Tetragonal Pd9AlSn2 from first principles

This crystal was built from Pt9AlSn2 (P4/mmm) by replacing Pt by Pd.

Method
r2SCAN: meta-GGA DFT (VASP), gave the structure
PBEsol: plane-wave DFT (VASP), relaxed for itself
MACE-MPA-0: machine-learned potential, relaxed for itself
N12: plane-wave DFT (VASP), relaxed for itself

Computing times, on virtual CPUs of a shared Intel Xeon server
Method | k-points | One run
r2SCAN (VASP) | 9×9×3 | 2.1 min on 6 CPUs
PBEsol (VASP) | 9×9×3 | 2.6 min on 1 CPU
N12 (VASP) | 9×9×3 | 2.6 min on 2 CPUs
MACE-MPA-0 | n/a | under 1 s on 1 CPU
One run is the wall time to compute the 12-atom cell from scratch, at fixed geometry with those k-points, plus any analysis of its bands, orbitals and charges, which differs between methods.

N12 is a nonseparable gradient functional of the Minnesota family, fitted to molecules and solids. The density of states is a broadened average over interpolated bands, and can be 20% or more from the value at the Fermi level itself.

Structure
Tetragonal, P4/mmm (No. 123), with a = 3.976 Å, c = 11.831 Å
Al 1c (1/2, 1/2, 0)
Sn 2h (1/2, 1/2, 0.3283)
Pd 1a (0, 0, 0), 2e (0, 1/2, 1/2), 2g (0, 0, 0.3297), 4i (0, 1/2, 0.1576)

Properties
Method | Formation energy (eV/atom) | Volume per atom (Å³) | Bulk modulus (GPa) | Density of states within 0.4 eV of E_F (states/eV per atom)
r2SCAN | −0.530 | 15.59 | n/a | 0.57
PBEsol | −0.565 | 15.22 | n/a | 0.59
MACE-MPA-0 | −0.544 | 16.16 | 147 | n/a
N12 | −0.603 | 15.42 | n/a | 0.60

It has no band gap in r2SCAN, and the states at the Fermi level are mainly Pd d.

Stability
At 0 K, MACE-MPA-0 finds no imaginary vibration in a supercell of 48 atoms.